Relaxed structures: ZrMoCN

Hydrostatic pressure was applied to ZrMoCN. The atoms and the lattice relaxed at each pressure.

ZrMoCN (R3m), unstable to distortion according to a learned potential, relaxed in r2SCAN (VASP):
{"group": "R3m", "cell": {"a": 3.183, "c": 15.51}, "sites": [["C", "3a", 0, 0, 0.4952], ["Mo", "3a", 0, 0, 0.756], ["N", "3a", 0, 0, 0.0008], ["Zr", "3a", 0, 0, 0.248]]}

ZrMoCN (R3m), unstable to distortion according to a learned potential, relaxed in PBEsol (VASP):
{"group": "R3m", "cell": {"a": 3.16, "c": 15.361}, "sites": [["C", "3a", 0, 0, 0.5051], ["Mo", "3a", 0, 0, 0.2448], ["N", "3a", 0, 0, 0.9984], ["Zr", "3a", 0, 0, 0.7517]]}

ZrMoCN (R3m), at 3 GPa, relaxed in r2SCAN (VASP):
{"group": "R3m", "cell": {"a": 3.172, "c": 15.451}, "sites": [["C", "3a", 0, 0, 0.5048], ["Mo", "3a", 0, 0, 0.2441], ["N", "3a", 0, 0, 0.9991], ["Zr", "3a", 0, 0, 0.752]]}

ZrMoCN (R3m), at 3 GPa, relaxed in PBEsol (VASP):
{"group": "R3m", "cell": {"a": 3.15, "c": 15.305}, "sites": [["C", "3a", 0, 0, 0.5051], ["Mo", "3a", 0, 0, 0.2449], ["N", "3a", 0, 0, 0.9983], ["Zr", "3a", 0, 0, 0.7517]]}

ZrMoCN (R3m), at 6 GPa, relaxed in r2SCAN (VASP):
{"group": "R3m", "cell": {"a": 3.162, "c": 15.396}, "sites": [["C", "3a", 0, 0, 0.4952], ["Mo", "3a", 0, 0, 0.7557], ["N", "3a", 0, 0, 0.001], ["Zr", "3a", 0, 0, 0.2481]]}

ZrMoCN (R3m), at 6 GPa, relaxed in PBEsol (VASP):
{"group": "R3m", "cell": {"a": 3.14, "c": 15.252}, "sites": [["C", "3a", 0, 0, 0.495], ["Mo", "3a", 0, 0, 0.7549], ["N", "3a", 0, 0, 0.0018], ["Zr", "3a", 0, 0, 0.2484]]}

ZrMoCN (R3m), at 12 GPa, relaxed in r2SCAN (VASP):
{"group": "R3m", "cell": {"a": 3.143, "c": 15.295}, "sites": [["C", "3a", 0, 0, 0.5047], ["Mo", "3a", 0, 0, 0.2446], ["N", "3a", 0, 0, 0.9988], ["Zr", "3a", 0, 0, 0.7519]]}

ZrMoCN (R3m), at 12 GPa, relaxed in PBEsol (VASP):
{"group": "R3m", "cell": {"a": 3.122, "c": 15.151}, "sites": [["C", "3a", 0, 0, 0.505], ["Mo", "3a", 0, 0, 0.2454], ["N", "3a", 0, 0, 0.9981], ["Zr", "3a", 0, 0, 0.7515]]}
